Relaxed structures: SrTiO3

In SrTiO3, one Ti atom in 8 was replaced by Mo or W. All runs used one cell of 40 atoms, in which the atoms and the lattice relaxed.

SrTiO3 (I4/mcm), relaxed in PBE0 (our DFT code):
{"group": "I4/mcm", "cell": {"a": 5.502, "c": 7.794}, "sites": [["O", "4a", 0, 0, 0.25], ["O", "8h", 0.2365, 0.2635, 0.5], ["Sr", "4b", 0, 0.5, 0.25], ["Ti", "4c", 0, 0, 0]]}

Mo substituting for Ti in SrTiO3 (I4/mcm), 1 in 8, spin-polarized, relaxed in r2SCAN (our DFT code):
{"group": "I4/m", "cell": {"a": 7.813, "c": 15.746}, "sites": [["Mo", "2a", 0, 0, 0], ["O", "4e", 0, 0, 0.1279], ["O", "4e", 0, 0, 0.3759], ["O", "8g", 0, 0.5, 0.1251], ["O", "8h", 0.0241, 0.7492, 0.5], ["O", "8h", 0.0248, 0.7495, 0], ["O", "16i", 0.0148, 0.2503, 0.2511], ["Sr", "16i", 0.2468, 0.7527, 0.373], ["Ti", "2b", 0, 0, 0.5], ["Ti", "4c", 0, 0.5, 0], ["Ti", "4d", 0, 0.5, 0.25], ["Ti", "4e", 0, 0, 0.249]]}

Mo substituting for Ti in SrTiO3 (I4/mcm), 1 in 8, spin-polarized, relaxed in PBEsol (our DFT code) (doubtful):
{"group": "I4/m", "cell": {"a": 7.781, "c": 15.644}, "sites": [["Mo", "2a", 0, 0, 0], ["O", "4e", 0, 0, 0.1243], ["O", "4e", 0, 0, 0.3748], ["O", "8g", 0, 0.5, 0.1251], ["O", "8h", 0.0232, 0.75, 0.5], ["O", "8h", 0.0236, 0.7509, 0], ["O", "16i", 0.0194, 0.2496, 0.2498], ["Sr", "16i", 0.2462, 0.7537, 0.3735], ["Ti", "2b", 0, 0, 0.5], ["Ti", "4c", 0, 0.5, 0], ["Ti", "4d", 0, 0.5, 0.25], ["Ti", "4e", 0, 0, 0.25]]}

Mo substituting for Ti in SrTiO3 (I4/mcm), 1 in 8, spin-polarized, relaxed in r2SCAN+D3(BJ)-ATM (our DFT code):
{"group": "I4/m", "cell": {"a": 7.795, "c": 15.717}, "sites": [["Mo", "2a", 0, 0, 0], ["O", "4e", 0, 0, 0.1279], ["O", "4e", 0, 0, 0.3759], ["O", "8g", 0, 0.5, 0.1251], ["O", "8h", 0.0251, 0.7492, 0.5], ["O", "8h", 0.0259, 0.7494, 0], ["O", "16i", 0.0156, 0.2503, 0.2511], ["Sr", "16i", 0.2469, 0.7525, 0.3729], ["Ti", "2b", 0, 0, 0.5], ["Ti", "4c", 0, 0.5, 0], ["Ti", "4d", 0, 0.5, 0.25], ["Ti", "4e", 0, 0, 0.2491]]}

Mo substituting for Ti in SrTiO3 (I4/mcm), 1 in 8, spin-polarized, relaxed in PBE0 (our DFT code):
{"group": "I4/m", "cell": {"a": 7.787, "c": 15.722}, "sites": [["Mo", "2a", 0, 0, 0], ["O", "4e", 0, 0, 0.1301], ["O", "4e", 0, 0, 0.3768], ["O", "8g", 0, 0.5, 0.1251], ["O", "8h", 0.025, 0.7487, 0.5], ["O", "8h", 0.0261, 0.7482, 0], ["O", "16i", 0.0127, 0.2506, 0.2519], ["Sr", "16i", 0.247, 0.7524, 0.3728], ["Ti", "2b", 0, 0, 0.5], ["Ti", "4c", 0, 0.5, 0], ["Ti", "4d", 0, 0.5, 0.25], ["Ti", "4e", 0, 0, 0.2485]]}

Mo substituting for Ti in SrTiO3 (I4/mcm), 1 in 8, spin-polarized, relaxed in HSE06 (our DFT code):
{"group": "I4/m", "cell": {"a": 7.788, "c": 15.723}, "sites": [["Mo", "2a", 0, 0, 0], ["O", "4e", 0, 0, 0.13], ["O", "4e", 0, 0, 0.3768], ["O", "8g", 0, 0.5, 0.1251], ["O", "8h", 0.0248, 0.7487, 0.5], ["O", "8h", 0.0258, 0.7483, 0], ["O", "16i", 0.0127, 0.2506, 0.2519], ["Sr", "16i", 0.247, 0.7524, 0.3728], ["Ti", "2b", 0, 0, 0.5], ["Ti", "4c", 0, 0.5, 0], ["Ti", "4d", 0, 0.5, 0.25], ["Ti", "4e", 0, 0, 0.2485]]}

W substituting for Ti in SrTiO3 (I4/mcm), 1 in 8, relaxed in r2SCAN (our DFT code):
{"group": "I4/m", "cell": {"a": 7.827, "c": 15.708}, "sites": [["O", "4e", 0, 0, 0.1231], ["O", "4e", 0, 0, 0.3748], ["O", "8g", 0, 0.5, 0.1247], ["O", "8h", 0.0188, 0.7495, 0.5], ["O", "8h", 0.0198, 0.7537, 0], ["O", "16i", 0.0079, 0.2494, 0.2495], ["Sr", "16i", 0.2451, 0.2451, 0.372], ["Ti", "2b", 0, 0, 0.5], ["Ti", "4c", 0, 0.5, 0], ["Ti", "4d", 0, 0.5, 0.25], ["Ti", "4e", 0, 0, 0.2503], ["W", "2a", 0, 0, 0]]}

W substituting for Ti in SrTiO3 (I4/mcm), 1 in 8, relaxed in PBEsol (our DFT code):
{"group": "I4/m", "cell": {"a": 7.786, "c": 15.658}, "sites": [["O", "4e", 0, 0, 0.1233], ["O", "4e", 0, 0, 0.3748], ["O", "8g", 0, 0.5, 0.1246], ["O", "8h", 0.0258, 0.7494, 0.5], ["O", "8h", 0.027, 0.7533, 0], ["O", "16i", 0.0133, 0.2495, 0.2495], ["Sr", "16i", 0.2448, 0.755, 0.3718], ["Ti", "2b", 0, 0, 0.5], ["Ti", "4c", 0, 0.5, 0], ["Ti", "4d", 0, 0.5, 0.25], ["Ti", "4e", 0, 0, 0.2503], ["W", "2a", 0, 0, 0]]}

W substituting for Ti in SrTiO3 (I4/mcm), 1 in 8, relaxed in vdW-DF3-opt2 (Quantum ESPRESSO):
{"group": "I4/m", "cell": {"a": 7.824, "c": 15.746}, "sites": [["O", "4e", 0, 0, 0.1236], ["O", "4e", 0, 0, 0.3749], ["O", "8g", 0, 0.5, 0.1246], ["O", "8h", 0.0276, 0.7495, 0.5], ["O", "8h", 0.029, 0.7529, 0], ["O", "16i", 0.0135, 0.2495, 0.2495], ["Sr", "16i", 0.2451, 0.7548, 0.3718], ["Ti", "2b", 0, 0, 0.5], ["Ti", "4c", 0, 0.5, 0], ["Ti", "4d", 0, 0.5, 0.25], ["Ti", "4e", 0, 0, 0.2504], ["W", "2a", 0, 0, 0]]}

W substituting for Ti in SrTiO3 (I4/mcm), 1 in 8, relaxed in r2SCAN+D3(BJ)-ATM (our DFT code):
{"group": "I4/m", "cell": {"a": 7.808, "c": 15.677}, "sites": [["O", "4e", 0, 0, 0.1232], ["O", "4e", 0, 0, 0.3748], ["O", "8g", 0, 0.5, 0.1247], ["O", "8h", 0.0201, 0.7495, 0.5], ["O", "8h", 0.0211, 0.7536, 0], ["O", "16i", 0.0085, 0.2494, 0.2495], ["Sr", "16i", 0.2452, 0.7548, 0.372], ["Ti", "2b", 0, 0, 0.5], ["Ti", "4c", 0, 0.5, 0], ["Ti", "4d", 0, 0.5, 0.25], ["Ti", "4e", 0, 0, 0.2503], ["W", "2a", 0, 0, 0]]}
